Hexagonal Al6Sb5As from first principles

Al6Sb5As was modelled from AlAs (P63/mmc) by replacing 83.3% of the As by Sb in an ordered pattern.

How was it computed?
VASP relaxed the cell in r2SCAN, with PBE PAW potentials (Al, As, Sb), a 450 eV cutoff, Gaussian smearing of 0.1 eV. A copy was also relaxed with PBEsol (VASP) and the machine-learned potential MACE-MPA-0.

Computing times, on virtual CPUs of a shared Intel Xeon server
Method | k-points | One run
r2SCAN (VASP) | 6×6×6 | 6.1 min on 1 CPU
PBEsol (VASP) | 6×6×6 | 75 s on 1 CPU
OFR2 (VASP) | 6×6×6 | 2.5 min on 1 CPU
HSE06 (VASP) | 6×6×6 | 8.5 min on 16 CPUs
MACE-MPA-0 | n/a | under 1 s on 1 CPU
One run is the wall time to compute the 12-atom cell from scratch, at fixed geometry with those k-points, plus any analysis of its bands, orbitals and charges, which differs between methods. HSE06 (VASP) takes its exact exchange from every second k-point along each axis.

The density of states is a broadened average over interpolated bands, and can be 20% or more from the value at the Fermi level itself.

Where are the atoms?
The crystal is hexagonal (P-62m). Its primitive cell in fractional coordinates:
a, b, c = 6.274, 7.052, 7.052 Å; α, β, γ = 60°, 90°, 90°
Al 0.9938 0 0.0243
Al 0.9938 0.309 0.3333
Al 0.9938 0.691 0.6423
Al 0.5062 0 0.0243
Al 0.5062 0.309 0.3333
Al 0.5062 0.691 0.6423
Sb 0.75 0.3333 0.6667
Sb 0.75 0.6667 0
Sb 0.25 0.3405 0.9928
Sb 0.25 0.6595 0.3333
Sb 0.25 0 0.6738
As 0.75 0 0.3333

What does the calculation predict?
Formation energy (eV/atom): r2SCAN gives −0.023, PBEsol gives −0.028, MACE-MPA-0 gives −0.008
Volume per atom (Å³): r2SCAN gives 22.51, PBEsol gives 22.27, MACE-MPA-0 gives 22.67
Bulk modulus (GPa): r2SCAN gives 69, PBEsol gives 69, MACE-MPA-0 gives 55
Density of states within 0.4 eV of E_F (states/eV per atom): r2SCAN gives 0.32, PBEsol gives 0.38

It has no band gap in r2SCAN, and the states at the Fermi level are mainly Sb p. It has none in HSE06 either.

What is known of its stability?
At 0 K, PBEsol finds no imaginary vibration at the zone centre. Its r2SCAN energy of mixing from AlAs and AlSb in the P63/mmc structure is +13 meV/atom.